Relaxed structures from a DFT study of Ir on Si's site in SiC (F-43m)

They can include metastable forms and reference structures, such as a clean host or a free molecule. Learned potentials proposed many of the starting structures, and made any amorphous part.

A periodic cell (C72IrSi71, charge +1), relaxed in r2SCAN:
144
Lattice="-8.7134 -6.535 6.535 -8.7134 -6.535 -6.535 8.7134 -6.535 6.535" pbc="T T T"
Si -6.506 -6.554 -4.327
C -7.622 -7.627 -3.261
C -5.436 -5.443 -3.258
Si -10.89 -8.712 -2.173
Si -6.532 -8.72 -2.169
Si -8.713 -6.535 -2.173
Si -4.351 -6.54 -2.172
C -11.979 -9.802 -1.09
C -7.624 -9.805 -1.086
C -3.277 -9.793 -1.093
C -9.801 -7.624 -1.089
C -5.447 -7.624 -1.087
C -3.266 -5.448 -1.089
Si -10.892 -10.894 -0.001
Si -6.535 -10.894 0.002
Si -2.207 -10.862 0.019
Si -8.714 -8.715 0
Si -4.362 -8.707 0.005
Si 0 -8.707 0
Si -6.537 -6.535 0
Si -2.176 -6.535 -0.001
Si -4.362 -4.363 -0.006
Si 0 -4.363 0
Si -2.208 -2.208 -0.02
Ir 0 -0.003 -0.001
C -11.981 -11.983 1.088
C -7.624 -11.983 1.087
C -3.274 -11.977 1.093
C 1.145 -11.926 1.144
C -9.803 -9.806 1.087
C -5.448 -9.801 1.09
C -1.092 -9.795 1.092
C -7.625 -7.624 1.089
C -3.266 -7.621 1.089
C 1.087 -7.624 1.089
C -5.448 -5.446 1.086
C -1.088 -5.445 1.089
C -3.278 -3.277 1.092
C 1.091 -3.274 1.093
C -1.147 -1.146 1.146
Si -10.891 -13.072 2.176
Si -6.535 -13.068 2.176
Si -2.208 -13.051 2.208
Si -13.066 -10.894 2.176
Si -8.716 -10.9 2.17
Si -4.365 -10.885 2.184
Si -0.017 -10.861 2.207
Si -10.896 -8.72 2.169
Si -6.537 -8.713 2.173
Si -2.183 -8.704 2.184
Si 2.177 -8.708 2.177
Si -8.714 -6.535 2.172
Si -4.352 -6.529 2.171
Si 0 -6.535 2.18
Si -2.178 -4.361 2.178
Si 2.182 -4.366 2.185
Si 0.016 -2.208 2.209
C -11.979 -14.161 3.269
C -7.624 -14.157 3.264
C -3.277 -14.162 3.277
C -9.803 -11.985 3.265
C -5.447 -11.98 3.269
C -1.091 -11.977 3.274
C -11.981 -9.805 3.266
C -7.62 -9.814 3.257
C -3.268 -9.801 3.269
C 1.093 -9.792 3.277
C -9.805 -7.628 3.261
C -5.436 -7.627 3.258
C -1.09 -7.621 3.27
C 3.265 -7.625 3.266
C -3.266 -5.445 3.266
C 1.089 -5.448 3.27
C -1.093 -3.278 3.278
C 3.267 -3.269 3.269
Si -8.73 -8.744 4.326
Si 4.349 -8.719 4.35
Si -6.506 -6.516 4.327
Si -10.89 -15.244 4.357
Si -6.531 -15.239 4.35
Si -8.713 -13.07 4.354
Si -4.362 -13.065 4.363
Si -10.895 -10.901 4.35
Si -6.536 -10.897 4.357
Si -2.182 -10.886 4.366
Si 2.177 -10.892 4.361
Si -4.353 -8.712 4.358
Si -0.003 -8.705 4.364
Si -2.179 -6.533 4.359
Si 2.178 -6.536 4.358
Si -4.349 -4.35 4.351
Si 0.002 -4.364 4.365
Si 4.352 -4.359 4.358
C -7.622 -16.331 5.442
C -9.801 -14.159 5.446
C -5.447 -14.157 5.446
C -7.625 -11.981 5.446
C -3.266 -11.981 5.448
C 1.088 -11.981 5.445
C -9.805 -9.809 5.443
C -5.436 -9.813 5.443
C -1.09 -9.8 5.448
C 3.266 -9.803 5.444
C -7.566 -7.682 5.388
C -3.269 -7.623 5.447
C 1.089 -7.622 5.447
C 5.439 -7.627 5.442
C -5.439 -5.443 5.442
C -1.089 -5.448 5.448
C 3.268 -5.447 5.447
Si -6.506 -17.397 6.515
Si -4.351 -15.242 6.53
Si -6.537 -13.07 6.535
Si -2.176 -13.07 6.535
Si -4.351 -10.899 6.54
Si 0 -10.89 6.534
Si -2.178 -8.711 6.536
Si 2.178 -8.711 6.533
Si -4.353 -6.535 6.535
Si 0 -6.535 6.535
Si 4.352 -6.535 6.535
Si -6.506 -8.743 6.554
C -5.437 -16.328 7.627
C -3.266 -14.159 7.622
C -5.447 -11.983 7.624
C -1.088 -11.981 7.624
C -3.266 -9.804 7.625
C 1.089 -9.8 7.62
C -5.44 -7.628 7.628
C -1.089 -7.623 7.622
C 3.268 -7.623 7.622
Si -4.362 -13.076 8.707
Si -2.177 -10.893 8.708
Si 2.181 -10.885 8.704
Si -4.349 -8.72 8.72
Si 0.003 -8.706 8.705
Si 4.352 -8.711 8.712
C -3.277 -11.978 9.793
C 1.091 -11.978 9.795
C -1.093 -9.793 9.792
C 3.268 -9.801 9.8
Si -2.207 -13.089 10.862
Si 0.016 -10.862 10.862
C -1.146 -11.925 11.925

A periodic cell (C72IrSi71, atomic moments summing to 0.5 μB), relaxed in r2SCAN:
144
Lattice="-8.7134 -6.535 6.535 -8.7134 -6.535 -6.535 8.7134 -6.535 6.535" pbc="T T T"
Si -6.497 -6.547 -4.342
C -7.623 -7.622 -3.273
C -5.429 -5.443 -3.252
Si -10.893 -8.71 -2.175
Si -6.537 -8.713 -2.178
Si -8.714 -6.535 -2.183
Si -4.348 -6.536 -2.171
C -11.977 -9.801 -1.089
C -7.625 -9.802 -1.09
C -3.284 -9.785 -1.092
C -9.799 -7.624 -1.092
C -5.452 -7.619 -1.09
C -3.263 -5.446 -1.086
Si -10.891 -10.891 0.001
Si -6.536 -10.89 -0.001
Si -2.215 -10.877 0.011
Si -8.714 -8.713 0
Si -4.365 -8.704 0
Si 0 -8.716 -0.001
Si -6.542 -6.535 -0.001
Si -2.172 -6.534 -0.002
Si -4.366 -4.366 -0.002
Si 0 -4.354 -0.001
Si -2.217 -2.195 -0.012
Ir -0.001 -0.004 -0.001
C -11.978 -11.981 1.09
C -7.624 -11.983 1.087
C -3.29 -11.977 1.093
C 1.194 -11.927 1.141
C -9.801 -9.803 1.089
C -5.45 -9.799 1.088
C -1.092 -9.806 1.086
C -7.628 -7.624 1.09
C -3.261 -7.622 1.083
C 1.084 -7.626 1.089
C -5.452 -5.45 1.087
C -1.086 -5.444 1.088
C -3.286 -3.285 1.091
C 1.091 -3.264 1.087
C -1.2 -1.145 1.146
Si -10.89 -13.07 2.178
Si -6.536 -13.071 2.179
Si -2.217 -13.059 2.194
Si -13.065 -10.89 2.178
Si -8.712 -10.896 2.174
Si -4.368 -10.889 2.181
Si -0.002 -10.884 2.185
Si -10.891 -8.714 2.177
Si -6.534 -8.71 2.174
Si -2.178 -8.712 2.177
Si 2.178 -8.71 2.174
Si -8.714 -6.536 2.182
Si -4.349 -6.534 2.167
Si -0.001 -6.535 2.178
Si -2.18 -4.36 2.175
Si 2.177 -4.357 2.178
Si -0.001 -2.188 2.186
C -5.428 -7.626 3.248
C -11.977 -14.159 3.269
C -7.625 -14.16 3.266
C -3.286 -14.162 3.286
C -9.801 -11.982 3.266
C -5.45 -11.982 3.27
C -1.092 -11.983 3.263
C -11.98 -9.801 3.269
C -7.619 -9.81 3.26
C -3.266 -9.805 3.265
C 1.092 -9.796 3.273
C -9.805 -7.623 3.272
C -1.089 -7.624 3.267
C 3.262 -7.624 3.264
C -3.264 -5.446 3.263
C 1.087 -5.445 3.268
C -1.094 -3.274 3.273
C 3.266 -3.265 3.265
Si -8.713 -8.723 4.347
Si -6.497 -6.524 4.34
Si -10.892 -15.245 4.359
Si -6.536 -15.248 4.356
Si -8.713 -13.071 4.356
Si -4.366 -13.07 4.367
Si -10.89 -10.893 4.355
Si -6.535 -10.896 4.359
Si -2.178 -10.893 4.357
Si 2.178 -10.894 4.359
Si -4.353 -8.716 4.353
Si 0 -8.71 4.359
Si 4.345 -8.717 4.352
Si -2.179 -6.536 4.356
Si 2.177 -6.534 4.356
Si -4.346 -4.353 4.353
Si -0.002 -4.359 4.36
Si 4.352 -4.355 4.355
C -7.622 -16.341 5.447
C -9.799 -14.161 5.445
C -7.628 -11.98 5.446
C -3.262 -11.986 5.447
C 1.085 -11.981 5.443
C -9.805 -9.799 5.447
C -5.429 -9.821 5.443
C -1.089 -9.802 5.445
C 3.263 -9.805 5.445
C -7.514 -7.68 5.388
C -3.267 -7.626 5.444
C 1.089 -7.623 5.447
C 5.423 -7.629 5.44
C -5.423 -5.442 5.441
C -1.09 -5.448 5.447
C 3.265 -5.444 5.444
C -5.452 -14.159 5.451
Si -6.498 -17.411 6.522
Si -4.348 -15.24 6.534
Si -6.542 -13.071 6.535
Si -2.172 -13.071 6.535
Si -4.349 -10.902 6.536
Si -0.001 -10.892 6.534
Si -6.497 -8.73 6.545
Si -2.178 -8.715 6.533
Si 2.177 -8.714 6.535
Si -4.348 -6.535 6.535
Si 0 -6.535 6.535
Si 4.347 -6.535 6.534
C -5.429 -16.32 7.626
C -3.262 -14.155 7.623
C -5.452 -11.982 7.62
C -1.085 -11.981 7.626
C -3.264 -9.806 7.623
C 1.088 -9.803 7.623
C -5.424 -7.629 7.628
C -1.09 -7.624 7.621
C 3.265 -7.625 7.625
Si -4.366 -13.072 8.704
Si -2.179 -10.895 8.71
Si 2.177 -10.892 8.712
Si -4.346 -8.717 8.716
Si -0.001 -8.711 8.709
Si 4.351 -8.714 8.715
C -3.285 -11.979 9.785
C 1.091 -11.983 9.806
C -1.093 -9.797 9.796
C 3.266 -9.805 9.804
Si -2.216 -13.082 10.876
Si 0.001 -10.884 10.884
C -1.195 -11.926 11.928

A periodic cell (C72IrSi71, charge +2, atomic moments summing to 0.7 μB), relaxed in r2SCAN:
144
Lattice="-8.7134 -6.535 6.535 -8.7134 -6.535 -6.535 8.7134 -6.535 6.535" pbc="T T T"
C -9.868 -7.664 -5.401
Si -6.5 -6.563 -4.319
C -7.624 -7.629 -3.259
C -5.438 -5.444 -3.26
Si -8.706 -10.897 -2.171
Si -10.892 -8.707 -2.174
Si -6.528 -8.722 -2.167
Si -4.352 -6.541 -2.172
C -9.804 -11.979 -1.09
C -5.447 -11.981 -1.087
C -11.98 -9.798 -1.092
C -7.624 -9.803 -1.086
C -3.277 -9.795 -1.092
C -9.803 -7.623 -1.09
C -5.447 -7.624 -1.087
C -3.268 -5.448 -1.091
Si -10.895 -10.891 -0.004
Si -6.535 -10.891 0.003
Si -2.215 -10.852 0.028
Si -8.715 -8.714 -0.001
Si -4.363 -8.704 0.007
Si -0.002 -8.703 -0.001
Si -6.538 -6.534 -0.001
Si -2.179 -6.534 -0.001
Si -4.363 -4.363 -0.01
Si -0.001 -4.366 -0.001
Si -2.215 -2.215 -0.029
Ir -0.002 -0.002 -0.001
C -11.982 -11.981 1.086
C -7.625 -11.979 1.088
C -3.279 -11.975 1.094
C 1.15 -11.942 1.132
C -9.805 -9.803 1.085
C -5.449 -9.798 1.091
C -1.092 -9.792 1.093
C -7.625 -7.623 1.088
C -3.268 -7.619 1.089
C 1.087 -7.623 1.088
C -5.448 -5.444 1.085
C -1.09 -5.446 1.088
C -3.277 -3.274 1.091
C 1.09 -3.276 1.093
Si -4.361 -15.242 2.174
Si -10.894 -13.071 2.175
Si -6.535 -13.066 2.175
Si -2.216 -13.041 2.217
Si -13.068 -10.896 2.174
Si -8.723 -10.897 2.169
Si -4.37 -10.879 2.189
Si -0.028 -10.857 2.21
Si -10.902 -8.722 2.165
Si -6.537 -8.707 2.173
Si -2.188 -8.699 2.187
Si 2.177 -8.707 2.174
Si -4.352 -6.526 2.169
Si -0.001 -6.534 2.18
Si -2.179 -4.361 2.175
Si 2.185 -4.369 2.187
Si 0.025 -2.211 2.21
C -11.979 -14.16 3.269
C -7.624 -14.155 3.263
C -3.278 -14.16 3.275
C -9.805 -11.983 3.264
C -5.45 -11.979 3.27
C -1.091 -11.975 3.276
C -11.985 -9.807 3.262
C -7.619 -9.805 3.263
C -3.27 -9.797 3.271
C 1.094 -9.798 3.27
C -9.805 -7.629 3.257
C -5.437 -7.624 3.258
C -1.091 -7.62 3.269
C 3.263 -7.625 3.264
C -3.266 -5.444 3.264
C 1.089 -5.448 3.27
C -1.096 -3.271 3.271
C 3.269 -3.272 3.272
Si -6.529 -15.234 4.346
Si -10.901 -10.904 4.346
Si -8.741 -8.746 4.323
Si 4.344 -8.723 4.344
Si -6.499 -6.505 4.317
Si -4.346 -4.344 4.344
Si -10.892 -15.242 4.359
Si -8.715 -13.069 4.353
Si -4.364 -13.062 4.364
Si -0.001 -13.069 4.366
Si -6.536 -10.896 4.359
Si -2.188 -10.881 4.369
Si 2.177 -10.895 4.361
Si -4.355 -8.708 4.359
Si -0.009 -8.705 4.364
Si -2.181 -6.531 4.358
Si 2.179 -6.536 4.358
Si 4.352 -4.361 4.36
C -7.624 -16.327 5.44
C -9.803 -14.157 5.445
C -5.448 -14.155 5.445
C -7.626 -11.981 5.445
C -3.269 -11.98 5.448
C 1.087 -11.98 5.445
C -9.805 -9.81 5.44
C -5.438 -9.809 5.443
C -1.092 -9.8 5.448
C 3.264 -9.804 5.442
C -7.561 -7.664 5.399
C -3.269 -7.622 5.446
C 1.089 -7.624 5.445
C 5.434 -7.629 5.44
C -5.436 -5.439 5.44
Si -6.501 -17.388 6.505
Si -4.353 -15.24 6.526
Si -6.537 -13.069 6.535
Si -2.178 -13.069 6.535
Si -4.353 -10.898 6.543
Si -0.001 -10.888 6.534
Si -2.181 -8.711 6.537
Si 2.179 -8.711 6.531
Si -4.35 -6.534 6.534
Si -0.001 -6.533 6.534
Si 4.348 -6.534 6.534
Si -6.501 -8.75 6.563
C -5.439 -16.33 7.626
C -3.269 -14.159 7.62
C -5.448 -11.984 7.624
C -1.089 -11.98 7.624
C -3.266 -9.804 7.626
C 1.089 -9.799 7.619
C -5.436 -7.629 7.629
C -1.091 -7.624 7.623
C 3.266 -7.622 7.622
Si -4.364 -13.076 8.705
Si -0.001 -13.069 8.703
Si -2.179 -10.895 8.707
Si 2.185 -10.88 8.699
Si -4.347 -8.724 8.725
Si 0.007 -8.705 8.704
C -3.278 -11.979 9.793
C 1.089 -11.974 9.792
C -1.095 -9.798 9.798
C 3.268 -9.796 9.797
Si -2.216 -13.098 10.852
Si 0.025 -10.858 10.859
C -1.153 -11.942 11.937

A periodic cell (C36IrSi35, charge +2, net moment 1 μB), relaxed in HSE06:
72
Lattice="0 -4.3567 8.7134 8.7134 0 4.3567 -4.3567 8.7134 0" pbc="T T T"
C 1.129 1.099 1.125
C -1.095 3.265 1.086
Si 2.21 -0.04 2.215
Si -0.035 2.203 2.205
Si -2.19 4.346 2.186
Si 2.167 4.344 2.172
Si -0.007 6.512 2.176
C 1.078 -1.101 3.268
C -1.097 1.084 3.268
C 3.267 1.084 3.272
C 1.09 3.259 3.268
C -1.099 5.435 3.265
C 3.26 5.43 3.264
C 1.077 7.612 3.265
Si -0.008 4.347 4.346
Si 2.139 6.49 4.323
Si -0.006 -0.004 4.358
Si 4.346 -0.01 4.36
Si 2.172 2.168 4.362
Si 6.496 2.206 4.381
Si 4.343 4.341 4.359
Si -2.18 6.528 4.355
Ir 4.349 8.709 4.354
C 3.257 -1.096 5.443
C 1.08 1.08 5.441
C 5.432 1.085 5.442
C -1.089 3.256 5.433
C 3.258 3.259 5.444
C -3.281 5.438 5.437
C 5.435 5.43 5.443
C 1.082 5.439 5.45
C 3.219 7.605 5.48
Si 0.017 -2.151 6.501
Si 4.347 -2.176 6.527
Si 2.173 0.001 6.526
Si -0.001 2.172 6.529
Si 4.339 2.176 6.537
Si 2.169 4.342 6.532
Si -2.152 4.38 6.492
Si 6.488 0.025 6.567
Si 4.375 6.491 6.563
C 1.079 -1.092 7.62
C 5.426 -1.099 7.63
C -1.095 1.079 7.613
C 3.258 1.08 7.621
C -3.232 3.247 7.589
C 1.079 3.259 7.62
C 5.435 3.258 7.623
C -1.095 5.441 7.619
C 3.249 5.435 7.624
Si 2.199 -2.151 8.681
Si 6.521 -2.186 8.71
Si -0.004 -0.003 8.711
Si 4.339 -0.006 8.709
Si -2.156 2.132 8.739
Si 2.163 2.163 8.701
Si 6.523 2.178 8.711
Si -0.008 4.344 8.703
Si 4.348 4.344 8.706
C 5.426 -3.272 9.792
C 3.262 -1.094 9.807
C 7.606 -1.094 9.796
C 1.082 1.078 9.8
C 5.444 1.085 9.803
C -1.094 3.253 9.798
C 3.258 3.254 9.794
Si 2.131 4.316 10.848
Si 4.347 -2.189 10.889
Si 6.526 -0.007 10.891
Si 4.315 2.135 10.859
C 7.567 -3.259 11.935
C 5.433 -1.094 11.972

A periodic cell (C36IrSi35, charge +1), relaxed in HSE06:
72
Lattice="0 -4.3567 8.7134 8.7134 0 4.3567 -4.3567 8.7134 0" pbc="T T T"
C 1.135 1.137 1.134
C -1.096 3.265 1.085
Si 2.202 -0.022 2.201
Si -0.022 2.201 2.2
Si -2.185 4.349 2.181
Si -0.006 6.521 2.172
C 1.086 -1.096 3.266
C -1.098 1.086 3.262
C 3.27 1.089 3.271
C 1.088 3.27 3.271
C -1.096 5.439 3.263
C 3.259 5.435 3.262
C 1.078 7.615 3.261
Si -0.004 0.001 4.348
Si 2.144 6.501 4.331
Si 4.352 -0.005 4.356
Si 2.174 2.176 4.357
Si 6.501 2.202 4.37
Si -0.008 4.351 4.351
Si 4.346 4.353 4.355
Si -2.178 6.53 4.352
C 3.263 -1.094 5.44
C 1.084 1.084 5.436
C 5.435 1.087 5.443
C -1.091 3.254 5.431
C 3.261 3.265 5.442
C -3.274 5.44 5.434
C 1.078 5.435 5.445
C 5.441 5.435 5.444
C 3.217 7.575 5.485
Si 0.012 -2.156 6.5
Si 2.176 0 6.524
Si -0.001 2.171 6.526
Si 4.343 2.177 6.533
Si 2.17 4.346 6.53
Si -2.162 4.368 6.502
Si -0.007 6.532 6.525
Si 6.501 0.014 6.553
Si 4.369 6.502 6.559
C 1.086 -1.092 7.614
C 5.43 -1.101 7.622
C -1.087 1.074 7.612
C 3.259 1.084 7.616
C -3.23 3.215 7.574
C 1.079 3.259 7.618
C 5.437 3.26 7.62
C -1.095 5.441 7.615
C 3.255 5.43 7.627
Si 2.198 -2.157 8.69
Si 6.525 -2.185 8.706
Si -0.001 -0.008 8.708
Si 4.347 -0.004 8.704
Si -2.158 2.143 8.726
Si 2.167 2.167 8.701
Si 6.525 2.176 8.708
Si -0.01 4.347 8.701
Si 4.35 4.345 8.71
C 5.428 -3.271 9.789
C 3.269 -1.086 9.8
C 7.612 -1.087 9.785
C 1.083 1.08 9.796
C 5.441 1.078 9.79
C -1.093 3.257 9.798
C 3.256 3.256 9.792
Si 4.35 -2.181 10.887
Si 2.169 -0.008 10.884
Si 6.529 -0.004 10.883
Si 4.328 2.143 10.858
Si 2.144 4.331 10.859
C 7.569 -3.226 11.926
C 5.432 -1.084 11.971
Ir 4.354 4.355 13.066

A periodic cell (C36IrSi35, net moment 1 μB), relaxed in HSE06:
72
Lattice="0 -4.3567 8.7134 8.7134 0 4.3567 -4.3567 8.7134 0" pbc="T T T"
Ir -4.352 8.71 0.001
C 1.183 1.136 1.129
C -1.093 3.267 1.089
Si 2.211 -0.011 2.188
Si 0 2.185 2.18
Si -2.182 4.357 2.182
Si -0.002 6.526 2.179
C 1.092 -1.084 3.266
C -1.089 1.094 3.264
C 3.279 1.092 3.278
C 1.092 3.273 3.269
C -1.092 5.441 3.27
C 3.261 5.449 3.27
C 1.071 7.619 3.266
Si 2.148 6.524 4.346
Si 0 0.007 4.353
Si 4.356 0.002 4.364
Si -2.176 2.183 4.358
Si 2.18 2.18 4.356
Si 6.505 2.192 4.371
Si 0.002 4.351 4.353
Si 4.351 4.367 4.358
Si -2.179 6.535 4.356
C 3.267 -1.091 5.447
C 1.092 1.09 5.444
C -1.078 3.264 5.432
C 3.263 3.273 5.446
C -3.267 5.443 5.445
C 1.083 5.435 5.444
C 5.446 5.449 5.446
C 5.428 1.095 5.454
C 3.174 7.588 5.491
Si 0.004 -2.174 6.53
Si 4.367 -2.173 6.532
Si 2.179 0 6.534
Si 6.51 0.018 6.546
Si 0.002 2.176 6.534
Si 4.346 2.185 6.539
Si -2.151 4.367 6.521
Si 2.177 4.358 6.535
Si 4.36 6.532 6.545
C 1.097 -1.098 7.624
C 5.436 -1.084 7.634
C -1.073 1.072 7.624
C 3.263 1.089 7.627
C -3.171 3.222 7.577
C 1.091 3.264 7.623
C 5.441 3.267 7.627
C -1.071 5.447 7.612
C 3.265 5.443 7.631
Si 2.212 -2.171 8.699
Si 6.533 -2.173 8.713
Si 0.008 -0.012 8.713
Si 4.358 0.004 8.716
Si -2.147 2.163 8.723
Si 2.175 2.175 8.715
Si 0.002 4.356 8.704
Si 4.354 4.355 8.719
C 5.437 -3.265 9.79
C 3.279 -1.076 9.804
C 7.624 -1.082 9.796
C 1.09 1.083 9.804
C 5.451 1.089 9.799
C -1.071 3.26 9.801
C 3.265 3.264 9.808
Si 4.358 -2.175 10.891
Si 2.182 -0.002 10.889
Si 6.536 0.002 10.896
Si 4.355 2.168 10.887
Si 2.148 4.345 10.881
C 7.532 -3.224 11.943
C 5.433 -1.073 11.982

A periodic cell (C36IrSi35, charge -1, net moment 2 μB), relaxed in HSE06:
72
Lattice="0 -4.3567 8.7134 8.7134 0 4.3567 -4.3567 8.7134 0" pbc="T T T"
C 1.188 1.183 1.131
C -1.092 3.28 1.091
Si 2.192 0 2.168
Si 0.006 2.192 2.168
Si -2.18 4.358 2.183
Si 0 6.532 2.182
C 1.09 -1.087 3.259
C -1.085 1.094 3.251
C 3.275 1.09 3.277
C 1.089 3.278 3.275
C -1.092 5.445 3.273
C 3.257 5.439 3.269
C 1.075 7.622 3.272
Si -0.002 0.007 4.342
Si 4.356 0.003 4.363
Si -2.175 2.176 4.353
Si 2.178 2.182 4.354
Si 6.515 2.202 4.365
Si -0.004 4.349 4.36
Si 4.347 4.366 4.359
Si -2.185 6.535 4.358
Si 2.157 6.517 4.351
C 3.265 -1.09 5.448
C 1.09 1.091 5.44
C 5.435 1.095 5.449
C -1.087 3.26 5.435
C 3.263 3.27 5.449
C 1.071 5.428 5.442
C 5.448 5.434 5.449
C -3.27 5.444 5.454
C 3.174 7.533 5.491
Si -0.002 -2.166 6.541
Si 2.178 0.005 6.533
Si 6.53 0 6.522
Si -0.001 2.175 6.536
Si 4.353 2.182 6.538
Si -2.173 4.351 6.544
Si 2.176 4.361 6.536
Si 0.006 6.533 6.532
Si 4.354 6.526 6.529
C 1.102 -1.085 7.622
C 5.438 -1.088 7.627
C -1.067 1.065 7.625
C 3.266 1.093 7.627
C -3.172 3.172 7.582
C 1.091 3.264 7.625
C 5.444 3.266 7.629
C -1.078 5.445 7.618
C 3.27 5.435 7.638
Ir 0.008 -4.351 8.713
Si 2.203 -2.164 8.703
Si 6.535 -2.177 8.711
Si 0.012 -0.008 8.713
Si 4.366 0.004 8.71
Si -2.158 2.155 8.722
Si 2.179 2.179 8.722
Si -0.001 4.358 8.707
Si 4.355 4.354 8.727
C 5.437 -3.267 9.793
C 3.287 -1.067 9.799
C 7.625 -1.077 9.785
C 1.093 1.085 9.807
C 5.451 1.085 9.79
C -1.075 3.26 9.801
C 3.27 3.263 9.818
Si 4.355 -2.172 10.89
Si 2.183 -0.004 10.891
Si 6.536 0.001 10.893
Si 4.36 2.161 10.9
Si 2.165 4.36 10.901
C 7.53 -3.17 11.937
C 5.425 -1.067 11.982

A periodic cell (C36IrSi35, charge +3, net moment 2 μB), relaxed in HSE06:
72
Lattice="0 -4.3567 8.7134 8.7134 0 4.3567 -4.3567 8.7134 0" pbc="T T T"
Ir 0.002 0.001 0.001
C 1.105 1.119 1.105
C -1.09 3.274 1.093
Si 2.222 -0.04 2.222
Si -0.04 2.217 2.221
Si 2.169 4.346 2.17
Si -2.182 4.355 2.195
Si 0.002 6.516 2.176
C 1.091 -1.088 3.276
C -1.093 1.092 3.276
C 3.267 1.096 3.267
C 1.095 3.266 3.271
C -1.083 5.446 3.269
C 3.265 5.433 3.262
C 1.087 7.626 3.265
Si 2.137 6.487 4.312
Si 0.005 0.007 4.365
Si 4.351 -0.003 4.358
Si 2.18 2.177 4.365
Si 6.49 2.221 4.399
Si 4.352 4.348 4.364
Si -0.002 4.352 4.351
Si -2.161 6.538 4.359
C 3.271 -1.084 5.446
C 1.089 1.092 5.444
C 5.436 1.091 5.444
C -1.085 3.26 5.443
C 3.267 3.267 5.444
C -3.265 5.448 5.439
C 5.446 5.438 5.449
C 1.096 5.448 5.452
C 3.256 7.607 5.466
Si 4.361 -2.17 6.523
Si 0.042 -2.133 6.491
Si 2.187 0.015 6.525
Si 0.009 2.177 6.535
Si 4.346 2.187 6.543
Si 2.183 4.348 6.536
Si -2.136 4.397 6.491
Si 6.489 0.043 6.576
Si 4.398 6.494 6.58
C 1.091 -1.077 7.62
C 5.442 -1.094 7.628
C -1.088 1.089 7.619
C 3.268 1.092 7.625
C -3.251 3.248 7.612
C 1.09 3.269 7.62
C 5.443 3.269 7.628
C -1.081 5.449 7.623
C 3.262 5.447 7.626
Si 6.538 -2.178 8.714
Si 2.219 -2.134 8.67
Si 0.004 0.002 8.716
Si 4.348 0.002 8.708
Si 2.168 2.17 8.701
Si 6.522 2.186 8.718
Si 0.01 4.351 8.706
Si 4.36 4.354 8.71
Si -2.135 2.13 8.756
C 5.446 -3.26 9.802
C 3.273 -1.088 9.807
C 7.618 -1.085 9.801
C 1.089 1.087 9.8
C 5.451 1.091 9.81
C -1.083 3.269 9.8
C 3.266 3.267 9.794
Si 2.135 4.315 10.844
Si 4.357 -2.181 10.893
Si 6.536 -0.001 10.897
Si 4.311 2.134 10.85
C 7.616 -3.241 11.965
C 5.443 -1.089 11.975

A periodic cell (C36IrSi35, charge -3, net moment 2 μB), relaxed in HSE06:
72
Lattice="0 -4.3567 8.7134 8.7134 0 4.3567 -4.3567 8.7134 0" pbc="T T T"
Ir 0.003 0.011 0.006
C -1.086 3.272 1.09
C 1.214 1.18 1.181
Si 2.185 0.003 2.171
Si 0.015 2.167 2.163
Si -2.178 4.356 2.175
Si -0.001 6.536 2.18
C 1.095 -1.09 3.271
C -1.083 1.097 3.266
C 3.287 1.086 3.289
C 1.09 3.285 3.275
C -1.09 5.443 3.267
C 3.255 5.448 3.27
C 1.073 7.621 3.268
Si 0 0.007 4.345
Si 2.181 2.183 4.348
Si 4.365 0.003 4.369
Si -2.171 2.175 4.361
Si 6.536 2.176 4.354
Si 0.002 4.353 4.358
Si 4.351 4.376 4.354
Si -2.185 6.532 4.357
Si 2.175 6.545 4.363
C 1.094 1.093 5.44
C -1.08 3.272 5.43
C 3.265 3.274 5.448
C -3.269 5.441 5.44
C 1.072 5.431 5.44
C 3.268 -1.095 5.45
C 5.44 1.093 5.454
C 5.447 5.441 5.452
C 3.151 7.531 5.537
Si -0.008 -2.194 6.548
Si 2.174 -0.002 6.535
Si 6.544 0.002 6.527
Si -0.007 2.177 6.532
Si 4.357 2.179 6.533
Si -2.187 4.354 6.549
Si 2.176 4.366 6.535
Si 0.011 6.532 6.54
Si 4.347 6.546 6.527
C -3.156 3.172 7.535
C 1.1 -1.094 7.62
C 5.431 -1.08 7.636
C -1.068 1.068 7.627
C 3.264 1.09 7.622
C 1.088 3.262 7.62
C 5.446 3.263 7.627
C -1.079 5.444 7.615
C 3.27 5.431 7.64
Si 2.181 -2.196 8.714
Si 6.533 -2.175 8.713
Si 0.011 -0.01 8.709
Si 4.361 0.004 8.718
Si -2.178 2.18 8.707
Si 2.179 2.177 8.715
Si -0.009 4.36 8.702
Si 4.352 4.351 8.723
C 5.428 -3.271 9.782
C 3.278 -1.067 9.8
C 7.629 -1.075 9.786
C 1.091 1.085 9.805
C 5.444 1.083 9.787
C -1.075 3.26 9.8
C 3.263 3.257 9.806
Si 4.356 -2.174 10.891
Si 2.186 0.001 10.895
Si 6.535 0.005 10.892
Si 4.365 2.183 10.908
Si 2.173 4.362 10.901
C 7.504 -3.177 11.889
C 5.431 -1.063 11.984
